Relaxed structures from a DFT study of interstitial Pt in AlN (P63mc)

They can include metastable forms and reference structures, such as a clean host or a free molecule. Learned potentials proposed many of the starting structures, and made any amorphous part.

A periodic cell (Al78N78Pt, charge +2), relaxed in r2SCAN:
157
Lattice="10.8748 2.6908 4.9791 6.2141 5.3816 -9.9581 -1.5535 8.0724 9.9581" pbc="T T T"
Al 7.77 6.252 -7.502
N 4.64 6.271 -5.586
N 10.889 6.266 -5.585
N 7.768 6.212 -5.511
Al 9.4 7.249 -5.154
Al 6.134 7.25 -5.164
Al 4.648 4.471 -4.993
Al 12.435 7.172 -4.965
Al 7.763 5.995 -3.658
N 7.767 4.241 -3.344
N 6.272 7.183 -3.187
N 9.258 7.182 -3.179
N 4.687 4.489 -3.089
N 12.389 7.17 -3.068
N 15.496 7.174 -3.092
N 7.764 9.894 -3.084
N 10.861 9.864 -3.067
N 13.964 9.87 -3.087
Al 3.126 3.589 -2.479
Al 6.221 3.555 -2.513
Al 4.673 6.266 -2.483
Al 10.856 6.26 -2.471
Al 13.954 6.269 -2.485
Al 6.219 9.017 -2.492
Al 9.309 9.019 -2.479
Al 12.419 8.972 -2.485
Al 15.498 8.96 -2.519
Pt 7.765 6.879 -1.647
N 1.557 0.897 -0.551
N 3.127 3.596 -0.574
N 6.236 3.605 -0.607
N 4.659 6.301 -0.584
N 10.874 6.298 -0.572
N 13.973 6.276 -0.588
N 6.182 9.007 -0.576
N 9.357 9.01 -0.564
N 12.432 8.973 -0.581
N 4.651 11.677 -0.578
N 7.766 11.663 -0.57
N 10.891 11.681 -0.597
N 13.989 11.665 -0.592
Al 3.111 1.802 0.014
Al 1.568 4.497 0.006
Al 4.681 4.496 0.007
Al 10.861 4.492 0.023
Al 3.08 7.183 0.005
Al 12.45 7.182 0.014
Al 4.623 9.893 0
Al 7.768 9.873 0.014
Al 10.91 9.912 0.014
Al 13.972 9.878 0.001
Al 6.211 12.553 0.01
Al 9.336 12.564 -0.015
Al 7.769 4.387 0.127
N 7.772 6.275 0.129
Al 6.041 7.289 0.183
Al 9.492 7.287 0.189
N 3.103 1.791 1.944
N 1.558 4.503 1.897
N 4.675 4.494 1.904
N 10.873 4.489 1.924
N 3.093 7.172 1.902
N 12.451 7.177 1.914
N 4.641 9.848 1.886
N 7.774 9.83 1.896
N 10.894 9.881 1.908
N 14.014 9.868 1.9
N 6.209 12.526 1.944
N 9.342 12.553 1.878
N 12.441 12.566 1.895
N 15.541 12.559 1.897
N 0.004 1.785 1.961
N 7.77 4.411 2.004
N 6.142 7.21 2.022
N 9.404 7.207 2.028
Al 7.771 6.276 2.415
Al 4.597 11.629 2.431
Al 7.816 11.624 2.425
Al 3.108 3.62 2.459
Al 6.201 3.568 2.535
Al 9.339 3.571 2.544
Al 1.542 6.293 2.498
Al 4.617 6.272 2.549
Al 3.086 8.961 2.497
Al 6.199 9.004 2.541
Al 9.348 9.001 2.546
Al 12.443 8.974 2.495
Al 10.897 11.67 2.493
Al 13.984 11.666 2.489
Al 9.345 14.335 2.462
Al 12.432 14.357 2.486
Al 10.925 6.264 2.558
N 4.575 11.588 4.306
N 7.847 11.586 4.303
N 0 3.637 4.354
N 3.1 3.635 4.359
N 6.19 3.579 4.422
N 9.33 3.592 4.433
N 1.539 6.296 4.395
N 4.639 6.283 4.429
N 7.763 6.283 4.362
N 10.9 6.262 4.442
N 3.076 8.953 4.394
N 6.207 8.994 4.422
N 9.341 8.964 4.42
N 12.428 8.972 4.388
N 10.883 11.661 4.39
N 13.973 11.664 4.386
N 12.42 14.353 4.387
Al 6.212 12.261 4.709
Al 1.547 4.521 4.973
Al 4.661 4.503 5
Al 7.756 4.499 4.962
Al 10.879 4.478 5.016
Al 3.086 7.177 5.004
Al 6.218 7.175 4.968
Al 9.317 7.161 4.965
Al 4.617 9.825 4.994
Al 7.793 9.828 5.002
Al 1.536 9.864 4.989
Al 10.882 9.87 4.993
Al 9.331 12.538 4.967
Al 12.423 12.561 4.983
Al 13.962 15.253 4.977
N -0.006 7.187 6.894
N 3.096 7.178 6.9
N 6.213 7.173 6.872
N 9.314 7.172 6.87
N 4.637 9.839 6.886
N 7.777 9.843 6.889
N 1.546 9.871 6.892
N 10.869 9.874 6.887
N 9.292 12.561 6.87
N 12.411 12.556 6.882
Al 10.873 6.311 7.43
Al 1.545 6.301 7.483
Al 4.663 6.29 7.465
Al 7.762 6.282 7.461
Al -0.001 8.974 7.491
Al 3.091 8.967 7.484
Al 6.211 8.96 7.464
Al 9.325 8.96 7.47
Al 7.761 11.629 7.452
Al 10.858 11.662 7.476
N 3.102 8.981 9.383
N 6.218 8.982 9.366
N 9.319 8.983 9.371
N 7.749 11.681 9.358
N 10.851 11.674 9.376
Al 6.225 7.193 9.955
Al 9.308 7.202 9.953
Al 4.663 9.869 9.951
Al 7.77 9.873 9.959
Al 10.864 9.882 9.968
N 4.659 9.868 11.852
N 7.774 9.868 11.862
Al 9.319 8.977 12.452

A periodic cell (Al78N78Pt), relaxed in r2SCAN:
157
Lattice="10.8748 2.6908 4.9791 6.2141 5.3816 -9.9581 -1.5535 8.0724 9.9581" pbc="T T T"
Al 7.766 6.32 -7.504
N 4.651 6.305 -5.607
N 7.766 6.349 -5.625
N 10.839 6.262 -5.525
Al 4.565 4.518 -5.131
Al 6.201 7.177 -4.972
Al 12.413 7.196 -5.016
Al 9.314 7.196 -4.942
N 4.592 4.499 -3.274
N 7.938 4.542 -3.311
N 6.21 7.149 -3.068
N 9.309 7.176 -3.054
N 12.411 7.186 -3.101
N 10.87 9.875 -3.082
N 13.97 9.864 -3.095
N 15.546 7.163 -3.022
N 7.754 9.871 -3.042
Al 3.087 3.574 -2.461
Al 4.668 6.241 -2.459
Al 7.763 6.237 -2.494
Al 10.87 6.278 -2.493
Al 13.942 6.27 -2.528
Al 6.21 8.951 -2.472
Al 9.323 8.972 -2.491
Al 12.419 8.974 -2.499
Al 15.526 8.994 -2.519
Pt 5.476 3.66 -1.573
N 1.56 0.899 -0.563
N 7.759 6.252 -0.587
N 10.864 6.27 -0.586
N 13.935 6.257 -0.641
N 6.213 8.955 -0.569
N 9.329 8.963 -0.593
N 12.43 8.962 -0.59
N 4.667 11.653 -0.552
N 7.762 11.657 -0.566
N 10.878 11.655 -0.584
N 13.978 11.654 -0.576
N 3.016 3.617 -0.501
N 4.608 6.338 -0.535
Al 3.114 1.812 0.029
Al 10.865 4.48 0.014
Al 3.066 7.208 0.026
Al 6.205 7.155 0.015
Al 9.312 7.171 -0.004
Al 12.408 7.171 0.005
Al 4.663 9.857 0.017
Al 7.778 9.853 -0.02
Al 10.879 9.862 0
Al 13.973 9.867 0.014
Al 6.218 12.56 0.017
Al 9.326 12.552 -0.004
Al 12.429 12.554 0.009
Al 7.812 4.506 0.135
N 6.24 3.573 0.251
Al 4.505 4.622 0.267
N -0.007 1.814 1.898
N 3.12 1.807 1.923
N 1.511 4.493 1.944
N 10.888 4.477 1.919
N 6.212 7.148 1.91
N 3.079 7.183 1.919
N 9.32 7.185 1.898
N 12.418 7.169 1.908
N 7.784 9.847 1.869
N 13.99 9.849 1.918
N 4.663 9.855 1.943
N 10.883 9.866 1.9
N 9.331 12.545 1.888
N 12.446 12.541 1.913
N 15.535 12.55 1.926
N 6.224 12.559 1.943
N 7.86 4.527 2.031
N 4.552 4.553 2.102
Al 6.209 3.58 2.338
Al 6.253 8.94 2.445
Al 7.809 11.628 2.438
Al 1.536 6.281 2.526
Al 7.783 6.295 2.543
Al 10.861 6.277 2.497
Al 3.067 8.963 2.466
Al 9.338 8.966 2.488
Al 12.427 8.962 2.503
Al 13.987 11.643 2.506
Al 4.676 11.651 2.494
Al 10.884 11.658 2.489
Al 9.301 14.317 2.543
Al 3.049 3.589 2.571
Al 9.351 3.578 2.552
Al 4.636 6.334 2.576
Al 12.448 14.319 2.553
N 6.201 3.594 4.348
N 3.051 8.944 4.344
N 6.275 8.927 4.322
N 7.844 11.624 4.315
N -0.021 3.59 4.421
N 9.34 3.567 4.444
N 1.532 6.278 4.425
N 7.767 6.287 4.428
N 10.843 6.284 4.396
N 9.329 8.964 4.391
N 12.408 8.979 4.406
N 10.884 11.659 4.389
N 13.975 11.679 4.409
N 12.444 14.35 4.444
N 3.075 3.596 4.453
N 4.648 6.327 4.456
N 4.707 11.645 4.47
Al 4.67 9.687 4.797
Al 6.397 12.653 4.774
Al 7.749 4.471 4.948
Al 1.527 4.49 5.022
Al 4.663 4.493 4.959
Al 10.877 4.498 4.988
Al 3.073 7.177 5.026
Al 6.229 7.168 5.016
Al 9.308 7.178 5.004
Al 12.36 7.194 5.024
Al 1.531 9.864 4.982
Al 7.783 9.855 4.966
Al 10.864 9.872 4.992
Al 9.348 12.547 4.996
Al 12.42 12.559 4.987
Al 13.992 15.239 5.02
Al 4.873 11.603 6.418
N 4.723 9.737 6.655
N -0.011 7.172 6.906
N 3.094 7.204 6.917
N 6.224 7.17 6.906
N 9.309 7.181 6.902
N 1.545 9.863 6.877
N 7.767 9.87 6.871
N 10.864 9.864 6.895
N 9.341 12.549 6.89
N 12.409 12.551 6.872
Al 1.549 6.29 7.492
Al 4.654 6.285 7.47
Al 7.763 6.267 7.479
Al 10.849 6.287 7.503
Al 0.008 8.965 7.488
Al 3.146 9.039 7.478
Al 6.219 8.966 7.47
Al 9.311 8.971 7.489
Al 7.781 11.665 7.461
Al 10.871 11.652 7.487
N 3.109 8.964 9.394
N 6.196 8.972 9.376
N 9.3 8.974 9.391
N 7.747 11.667 9.367
N 10.86 11.652 9.382
Al 9.304 7.178 9.983
Al 7.743 9.875 9.981
Al 10.854 9.866 9.986
Al 4.661 9.798 10.111
N 7.766 9.861 11.888
N 4.661 9.747 12.005
Al 9.319 8.961 12.473

A periodic cell (Al78N78Pt, charge -2), relaxed in r2SCAN:
157
Lattice="10.8748 2.6908 4.9791 6.2141 5.3816 -9.9581 -1.5535 8.0724 9.9581" pbc="T T T"
Al 7.749 6.308 -7.351
N 10.893 6.294 -5.57
N 4.656 6.414 -5.453
N 7.77 6.407 -5.452
Al 4.6 4.496 -5.135
Al 9.345 7.218 -4.958
Al 12.466 7.195 -4.999
Al 6.214 7.257 -4.924
N 4.619 4.523 -3.126
N 7.798 4.523 -3.124
N 9.345 7.217 -3.072
N 12.447 7.181 -3.097
N 14.006 9.84 -3.114
N 7.769 9.876 -3.094
N 10.889 9.867 -3.087
N 6.211 7.217 -3.037
Al 6.204 3.604 -2.672
Al 3.111 3.603 -2.534
Al 4.65 6.288 -2.526
Al 7.772 6.297 -2.542
Al 10.88 6.319 -2.496
Al 6.197 8.999 -2.482
Al 9.322 8.992 -2.48
Al 12.452 8.967 -2.491
Al 13.919 6.248 -2.36
Al 15.552 9 -2.372
N 15.493 7.088 -2.179
N 4.661 11.501 -1.008
N 1.597 1.025 -0.825
N 6.196 3.594 -0.691
N 3.11 3.604 -0.616
N 4.658 6.296 -0.61
N 7.757 6.312 -0.634
N 10.834 6.325 -0.616
N 6.209 8.999 -0.577
N 9.302 9.006 -0.582
N 12.417 8.982 -0.582
N 7.738 11.692 -0.624
N 10.849 11.672 -0.588
N 13.941 11.666 -0.634
N 13.817 6.223 -0.467
Al 6.098 12.635 -0.42
Al 4.664 4.492 -0.059
Al 7.729 4.507 -0.114
Al 10.87 4.519 -0.101
Al 3.078 1.807 -0.04
Al 3.114 7.188 -0.018
Al 6.207 7.195 -0.031
Al 9.289 7.197 -0.016
Al 4.669 9.946 0.008
Al 7.742 9.909 0.016
Al 10.862 9.881 0.007
Al 13.957 9.902 0.042
Al 9.282 12.563 0.019
Al 12.362 7.191 0.053
Pt 4.658 12.929 1.346
N 7.716 4.511 1.778
N 10.874 4.526 1.766
N 15.524 12.485 1.765
N 3.078 1.78 1.882
N 1.569 4.516 1.873
N 4.652 4.483 1.859
N 3.109 7.172 1.881
N 6.219 7.167 1.88
N 9.312 7.175 1.887
N 12.39 7.196 1.937
N 4.673 9.789 1.949
N 7.779 9.864 1.919
N 10.867 9.878 1.909
N 13.944 9.893 1.932
N 9.319 12.546 1.918
N 12.43 12.566 1.885
N -0.006 1.948 1.955
Al 9.3 3.661 2.3
Al 6.208 3.597 2.44
Al 12.409 14.369 2.418
Al 3.101 3.587 2.459
Al 1.567 6.285 2.456
Al 4.663 6.273 2.457
Al 7.763 6.267 2.458
Al 10.86 6.264 2.501
Al 3.106 8.944 2.489
Al 6.236 8.937 2.504
Al 9.326 8.957 2.495
Al 12.415 8.979 2.513
Al 10.888 11.672 2.5
Al 13.991 11.683 2.496
Al 9.301 14.354 2.477
Al 7.84 11.611 2.646
N 6.267 12.463 2.803
Al 4.664 11.377 2.951
N 9.266 3.717 4.129
N 12.457 14.388 4.329
N 3.126 3.615 4.367
N 6.216 3.6 4.35
N 0.018 3.651 4.372
N 10.871 6.249 4.389
N 1.569 6.281 4.352
N 4.668 6.278 4.366
N 7.765 6.282 4.369
N 3.11 8.945 4.389
N 6.234 8.947 4.415
N 9.345 8.944 4.394
N 12.427 8.978 4.4
N 10.931 11.682 4.398
N 14.004 11.679 4.399
N 7.931 11.587 4.549
Al 14.099 15.328 4.543
N 4.659 11.527 4.781
Al 6.27 12.565 4.825
Al 7.788 4.478 4.928
Al 10.869 4.373 4.986
Al 1.567 4.497 4.963
Al 4.676 4.49 4.963
Al 9.338 7.147 4.97
Al 3.112 7.16 4.962
Al 6.224 7.153 4.971
Al 12.421 7.162 4.951
Al 1.555 9.848 4.983
Al 7.801 9.823 5.031
Al 10.883 9.877 4.974
Al 9.392 12.577 5.022
Al 12.477 12.604 4.976
Al 4.664 9.745 5.123
N 0.026 7.198 6.789
N 1.603 9.87 6.84
N 3.113 7.161 6.861
N 6.214 7.15 6.867
N 9.304 7.204 6.875
N 7.759 9.848 6.918
N 10.872 9.875 6.875
N 9.359 12.593 6.91
N 12.442 12.567 6.879
N 4.661 9.783 6.975
Al 0.004 9.036 7.312
Al 1.557 6.281 7.428
Al 7.771 6.254 7.437
Al 7.761 11.687 7.397
Al 4.66 6.273 7.469
Al 10.887 6.36 7.468
Al 3.087 8.944 7.499
Al 6.221 8.932 7.494
Al 9.318 8.98 7.464
Al 10.893 11.669 7.454
N 7.758 11.684 9.305
N 10.877 11.652 9.336
N 3.087 8.961 9.383
N 6.202 8.961 9.37
N 9.316 8.976 9.364
Al 9.303 7.148 9.874
Al 6.198 7.178 9.949
Al 4.64 9.892 9.898
Al 7.743 9.897 9.874
Al 10.895 9.87 9.889
N 4.636 9.876 11.813
N 7.739 9.9 11.756
Al 9.314 8.922 12.148

A periodic cell (Al78N78Pt, charge -1, atomic moments summing to 0.7 μB), relaxed in r2SCAN:
157
Lattice="10.8748 2.6908 4.9791 6.2141 5.3816 -9.9581 -1.5535 8.0724 9.9581" pbc="T T T"
Al 7.757 6.289 -7.438
N 4.668 6.258 -5.528
N 7.755 6.289 -5.538
N 10.868 6.287 -5.531
Al 4.665 4.469 -4.955
Al 7.756 4.494 -4.953
Al 6.198 7.188 -4.941
Al 9.312 7.18 -4.949
Al 12.411 7.195 -4.921
N 14.062 9.71 -3.337
N 7.77 4.484 -3.051
N 10.846 9.845 -3.114
N 7.793 9.861 -3.054
N 4.679 4.469 -3.049
N 6.218 7.177 -3.033
N 9.316 7.17 -3.049
N 12.419 7.209 -3.03
N 15.545 7.178 -3.037
N 4.802 9.941 -2.892
Al 3.122 3.574 -2.475
Al 6.223 3.578 -2.467
Al 7.772 6.275 -2.459
Al 10.88 6.295 -2.459
Al 13.976 6.294 -2.476
Al 9.34 8.969 -2.471
Al 15.528 8.982 -2.467
Al 4.689 6.247 -2.409
Al 6.267 8.967 -2.406
Al 12.46 9.069 -2.449
Pt 13.279 11.261 -1.45
N 1.564 0.901 -0.576
N 3.117 3.584 -0.577
N 6.22 3.59 -0.565
N 10.862 6.249 -0.562
N 7.78 6.267 -0.552
N 13.99 6.257 -0.569
N 9.327 8.962 -0.563
N 7.735 11.668 -0.576
N 4.687 6.27 -0.522
N 12.4 8.883 -0.486
N 6.242 8.95 -0.515
N 4.658 11.692 -0.535
N 10.777 11.677 -0.491
Al 3.108 1.796 0.021
Al 1.571 4.474 0.024
Al 4.661 4.476 0.011
Al 7.777 4.473 0.018
Al 10.882 4.458 -0.012
Al 12.425 7.123 0.031
Al 3.095 7.197 -0.045
Al 6.233 7.165 0.045
Al 9.332 7.173 0.02
Al 4.645 9.867 -0.041
Al 7.784 9.883 0.011
Al 10.884 9.871 0.041
Al 6.206 12.568 0.035
Al 9.266 12.571 0.047
Al 14.011 9.773 0.209
Al 12.35 12.632 0.207
N 14.072 11.719 0.382
N -0.002 1.801 1.909
N 3.099 1.794 1.92
N 1.551 4.479 1.917
N 4.639 4.477 1.89
N 7.772 4.484 1.938
N 10.893 4.463 1.876
N 12.434 7.135 1.924
N 3.087 7.189 1.87
N 9.326 7.175 1.942
N 4.644 9.875 1.874
N 7.775 9.895 1.896
N 10.884 9.875 1.941
N 6.202 12.569 1.933
N 9.277 12.573 1.95
N 6.224 7.171 1.955
N 13.985 9.737 2.089
N 12.31 12.629 2.083
Al 13.993 11.674 2.337
Al 9.357 3.557 2.444
Al 4.618 6.271 2.437
Al 6.207 9.014 2.431
Al 3.093 3.582 2.504
Al 6.178 3.581 2.46
Al 10.899 6.241 2.463
Al 1.55 6.282 2.49
Al 7.778 6.278 2.506
Al 12.404 8.923 2.547
Al 3.101 8.975 2.477
Al 9.321 9.005 2.469
Al 4.654 11.656 2.504
Al 7.746 11.677 2.526
Al 9.313 14.359 2.525
Al 10.823 11.668 2.56
Al 12.406 14.395 2.569
N 6.167 3.57 4.331
N 9.384 3.557 4.313
N 10.927 6.249 4.343
N 4.61 6.255 4.313
N 6.211 9.043 4.304
N 9.319 9.029 4.348
N 13.975 11.671 4.35
N -0.006 3.6 4.405
N 3.092 3.578 4.393
N 1.554 6.275 4.398
N 3.119 8.958 4.389
N 12.396 8.95 4.438
N 4.662 11.66 4.407
N 7.757 11.678 4.423
N 7.787 6.287 4.474
N 10.85 11.668 4.452
N 12.422 14.402 4.455
Al 7.782 4.339 4.801
Al 6.093 7.259 4.785
Al 9.466 7.258 4.83
Al 1.558 4.483 5
Al 4.643 4.482 4.969
Al 10.883 4.477 4.983
Al 3.106 7.166 5
Al 1.567 9.851 4.988
Al 4.66 9.873 4.991
Al 7.757 9.88 4.979
Al 10.871 9.885 5.013
Al 9.309 12.57 5.021
Al 12.437 12.569 4.957
Al 13.989 15.262 5.03
Al 7.825 6.308 6.499
N 6.117 7.315 6.608
N 9.427 7.235 6.695
N 0.02 7.194 6.886
N 3.135 7.157 6.898
N 1.574 9.857 6.889
N 4.664 9.877 6.893
N 7.773 9.863 6.883
N 10.867 9.873 6.904
N 9.315 12.567 6.917
N 12.427 12.571 6.878
Al 1.571 6.28 7.482
Al 4.754 6.256 7.498
Al 10.851 6.288 7.476
Al 3.126 8.949 7.482
Al 9.319 8.945 7.47
Al 0.022 8.97 7.478
Al 6.218 8.953 7.467
Al 7.769 11.651 7.488
Al 10.883 11.668 7.469
N 3.095 8.975 9.386
N 6.191 8.979 9.383
N 9.334 8.952 9.374
N 7.766 11.633 9.391
N 10.888 11.655 9.368
Al 7.766 9.825 9.967
Al 4.649 9.866 9.97
Al 10.88 9.868 9.964
Al 9.406 7.221 10.133
N 7.769 9.838 11.863
N 4.644 9.874 11.864
Al 9.351 9.01 12.518

A periodic cell (Al78N78Pt, charge +1, atomic moments summing to 0.8 μB), relaxed in r2SCAN:
157
Lattice="10.8748 2.6908 4.9791 6.2141 5.3816 -9.9581 -1.5535 8.0724 9.9581" pbc="T T T"
Al 7.762 6.281 -7.482
N 4.68 6.296 -5.576
N 7.776 6.281 -5.574
N 10.871 6.325 -5.615
Al 4.691 4.522 -4.963
Al 7.756 4.492 -4.979
Al 6.227 7.188 -4.983
Al 9.312 7.196 -4.981
Al 12.421 7.2 -4.985
N 4.683 4.504 -3.066
N 7.79 4.484 -3.079
N 6.228 7.184 -3.084
N 9.332 7.172 -3.078
N 12.425 7.192 -3.085
N 15.517 7.168 -3.062
N 7.78 9.862 -3.074
N 10.871 9.873 -3.064
N 13.97 9.866 -3.055
Al 6.228 3.592 -2.483
Al 4.684 6.289 -2.486
Al 7.772 6.281 -2.489
Al 10.885 6.291 -2.484
Al 13.965 6.291 -2.472
Al 6.22 8.975 -2.494
Al 9.324 8.967 -2.483
Al 12.421 8.977 -2.475
Al 15.537 8.973 -2.494
Al 3.137 3.62 -2.435
N 1.548 0.901 -0.63
N 3.125 3.59 -0.556
N 6.212 3.59 -0.588
N 4.669 6.28 -0.587
N 7.757 6.282 -0.59
N 10.836 6.316 -0.559
N 6.21 8.97 -0.593
N 9.314 8.983 -0.576
N 12.427 8.969 -0.57
N 4.632 11.647 -0.555
N 10.881 11.657 -0.555
N 13.978 11.668 -0.575
N 14.02 6.318 -0.549
N 7.78 11.661 -0.544
Al 3.1 1.78 -0.028
Al 1.576 4.454 0.023
Al 4.668 4.489 0.015
Al 7.745 4.49 0.009
Al 3.118 7.161 -0.011
Al 6.21 7.179 0.005
Al 9.288 7.196 0.007
Al 12.427 7.172 0.017
Al 4.669 9.859 0.015
Al 7.752 9.868 -0.002
Al 10.874 9.86 0.012
Al 13.997 9.867 -0.017
Al 9.329 12.548 0.036
Al 6.201 12.574 -0.03
Al 12.433 12.561 0.013
Al 10.734 4.559 0.183
N -0.002 1.79 1.888
N 3.099 1.79 1.881
N 1.562 4.466 1.912
N 4.654 4.491 1.91
N 7.747 4.481 1.907
N 12.432 7.143 1.904
N 3.084 7.179 1.893
N 6.199 7.173 1.906
N 9.296 7.165 1.894
N 10.871 9.842 1.944
N 4.634 9.857 1.912
N 7.732 9.862 1.886
N 14.002 9.858 1.875
N 6.194 12.562 1.882
N 12.425 12.552 1.939
N 15.536 12.554 1.889
N 10.784 4.53 2.038
N 9.326 12.546 1.955
Al 9.263 8.944 2.438
Al 12.474 8.935 2.432
Al 9.318 14.381 2.447
Al 3.109 3.578 2.488
Al 6.2 3.599 2.5
Al 1.545 6.257 2.476
Al 4.644 6.281 2.499
Al 7.748 6.269 2.5
Al 10.854 6.313 2.542
Al 3.081 8.961 2.503
Al 6.19 8.96 2.497
Al 10.877 11.639 2.475
Al 14.008 11.641 2.457
Al 4.65 11.659 2.491
Al 7.728 11.652 2.453
Al 12.43 14.38 2.458
Al 9.276 3.583 2.552
N 9.243 8.906 4.313
N 12.502 8.905 4.309
N 12.422 14.396 4.349
N 0.006 3.596 4.386
N 3.105 3.596 4.391
N 6.199 3.599 4.397
N 9.296 3.587 4.434
N 1.537 6.293 4.383
N 4.64 6.288 4.4
N 7.739 6.262 4.398
N 10.867 6.307 4.427
N 3.115 8.984 4.408
N 6.207 8.964 4.394
N 7.735 11.647 4.353
N 14.009 11.642 4.355
N 4.663 11.662 4.396
N 10.876 11.602 4.457
Al 10.873 9.603 4.733
Al 9.223 12.629 4.814
Al 12.527 12.628 4.822
Al 1.557 4.489 4.979
Al 4.65 4.495 4.989
Al 7.746 4.483 5.007
Al 10.88 4.483 4.957
Al 9.282 7.141 4.996
Al 3.093 7.185 5
Al 6.197 7.173 4.991
Al 4.678 9.87 4.994
Al 7.755 9.857 4.966
Al 13.976 15.261 5.005
Al 1.69 9.94 5.164
Al 10.877 11.419 6.343
N 10.877 9.643 6.626
N 9.324 12.565 6.729
N 12.425 12.565 6.735
N 3.107 7.177 6.904
N 6.208 7.178 6.894
N 9.299 7.153 6.889
N 4.688 9.867 6.896
N 7.792 9.87 6.87
N 0.002 7.081 6.998
N 1.653 9.909 7.021
Al 9.333 8.948 7.448
Al 0.003 8.971 7.351
Al 1.573 6.258 7.524
Al 4.66 6.279 7.489
Al 7.754 6.274 7.485
Al 10.872 6.269 7.461
Al 3.158 8.959 7.536
Al 6.236 8.97 7.479
Al 7.788 11.656 7.471
Pt 10.865 12.294 8.359
N 3.136 8.95 9.422
N 6.236 8.973 9.384
N 9.344 8.982 9.353
N 7.756 11.678 9.376
Al 9.327 7.178 9.948
Al 4.677 9.877 9.963
Al 7.79 9.88 9.963
Al 10.877 9.78 10.09
N 10.878 11.634 10.169
N 4.664 9.883 11.852
N 7.781 9.874 11.861
Al 9.306 8.945 12.495

A periodic cell (Al78N78Pt, charge +3, atomic moments summing to 0.9 μB), relaxed in r2SCAN:
157
Lattice="10.8748 2.6908 4.9791 6.2141 5.3816 -9.9581 -1.5535 8.0724 9.9581" pbc="T T T"
Pt 6.026 5.495 -9.222
Al 7.821 6.276 -7.314
N 7.781 6.261 -5.458
N 10.857 6.275 -5.542
N 4.624 6.306 -5.404
Al 12.393 7.192 -4.969
Al 4.666 4.49 -4.92
Al 7.794 4.474 -4.872
Al 6.217 7.181 -4.92
Al 9.332 7.184 -4.92
N 12.44 7.189 -3.072
N 7.765 9.851 -3.084
N 10.869 9.876 -3.08
N 13.977 9.875 -3.071
N 4.659 4.488 -3.035
N 7.785 4.48 -2.982
N 6.218 7.185 -3.034
N 9.34 7.181 -3.032
N 15.621 7.26 -2.856
Al 3.111 3.607 -2.468
Al 6.203 3.589 -2.463
Al 4.656 6.29 -2.467
Al 7.772 6.297 -2.464
Al 10.889 6.291 -2.454
Al 14 6.308 -2.508
Al 6.225 8.964 -2.459
Al 9.328 8.977 -2.481
Al 12.413 8.989 -2.483
Al 15.431 9.034 -2.256
N 1.503 0.86 -0.603
N 3.071 3.582 -0.575
N 6.175 3.594 -0.578
N 4.644 6.296 -0.568
N 7.749 6.311 -0.578
N 14.008 6.295 -0.599
N 6.196 9.014 -0.562
N 9.328 8.974 -0.588
N 12.431 8.996 -0.587
N 7.859 11.609 -0.626
N 4.672 11.728 -0.599
N 10.882 11.656 -0.592
N 13.985 11.663 -0.58
N 10.889 6.295 -0.535
Al 3.086 1.816 0.049
Al 4.628 4.503 0.01
Al 7.696 4.527 -0.032
Al 10.908 4.52 0.02
Al 3.099 7.199 0.018
Al 6.189 7.201 0.014
Al 9.301 7.196 -0.015
Al 12.466 7.214 -0.015
Al 7.789 9.835 0.022
Al 10.871 9.867 0.011
Al 6.404 12.452 -0.029
Al 12.425 12.53 -0.01
Al 9.363 12.553 0.017
Al 4.641 9.877 0.06
Al 13.947 9.896 0.081
N 3.075 1.787 1.93
N 6.144 1.815 1.877
N 1.527 4.471 1.898
N 4.618 4.499 1.907
N 7.673 4.539 1.853
N 3.092 7.195 1.914
N 6.187 7.206 1.911
N 9.274 7.215 1.877
N 12.472 7.229 1.876
N 4.658 9.895 1.94
N 7.759 9.88 1.918
N 10.861 9.856 1.916
N 6.258 12.538 1.94
N 12.409 12.507 1.882
N 15.541 12.545 1.914
N 9.326 12.556 1.918
N 10.895 4.534 2.046
N 13.971 9.896 1.958
N -0.031 1.688 2.121
Al 9.215 3.654 2.215
Al 10.878 6.478 2.38
Al 12.254 14.261 2.384
Al 3.084 3.594 2.507
Al 6.157 3.607 2.489
Al 1.552 6.274 2.491
Al 4.643 6.294 2.497
Al 7.728 6.318 2.492
Al 3.102 8.979 2.511
Al 6.21 8.98 2.525
Al 9.301 8.992 2.518
Al 12.431 9.006 2.525
Al 10.862 11.633 2.52
Al 13.977 11.672 2.523
Al 9.289 14.348 2.52
Al 4.7 11.616 2.646
Al 7.82 11.635 2.558
Al 10.817 4.625 4.105
Al 13.836 15.234 4.106
N 9.187 3.67 4.157
N 10.858 6.402 4.294
N 12.318 14.31 4.3
N 0.001 3.569 4.38
N 3.1 3.578 4.401
N 6.194 3.594 4.388
N 1.565 6.267 4.389
N 4.662 6.286 4.395
N 7.755 6.297 4.392
N 3.116 8.98 4.407
N 6.215 8.984 4.424
N 9.304 8.992 4.418
N 12.418 8.995 4.418
N 7.772 11.663 4.442
N 10.861 11.661 4.42
N 13.978 11.704 4.415
N 4.689 11.659 4.503
Al 1.552 4.471 4.975
Al 4.642 4.496 4.982
Al 7.709 4.521 4.992
Al 3.115 7.179 4.974
Al 6.203 7.19 4.996
Al 9.292 7.205 4.988
Al 12.42 7.205 4.989
Al 1.583 9.89 4.978
Al 4.667 9.853 5.041
Al 7.761 9.873 5.038
Al 10.861 9.875 5.017
Al 9.32 12.562 5.033
Al 12.407 12.555 4.998
N 0.041 7.157 6.856
N 3.119 7.186 6.872
N 6.216 7.187 6.899
N 9.32 7.172 6.884
N 1.567 9.884 6.889
N 4.66 9.861 6.932
N 10.867 9.878 6.925
N 9.321 12.563 6.946
N 12.432 12.587 6.892
N 7.767 9.875 6.951
Al 1.613 6.246 7.432
Al 0.082 8.921 7.376
Al 4.665 6.281 7.469
Al 7.76 6.29 7.479
Al 10.861 6.26 7.45
Al 3.111 8.964 7.485
Al 6.21 8.969 7.508
Al 9.323 8.964 7.498
Al 7.78 11.661 7.55
Al 10.885 11.676 7.497
N 3.053 8.96 9.384
N 6.192 8.971 9.428
N 9.315 8.964 9.423
N 10.883 11.673 9.421
N 7.771 11.664 9.525
Al 4.607 9.882 9.944
Al 10.901 9.854 9.925
Al 9.329 7.146 9.959
Al 7.752 9.829 9.978
N 7.735 9.831 12.005
Al 9.409 8.931 12.358
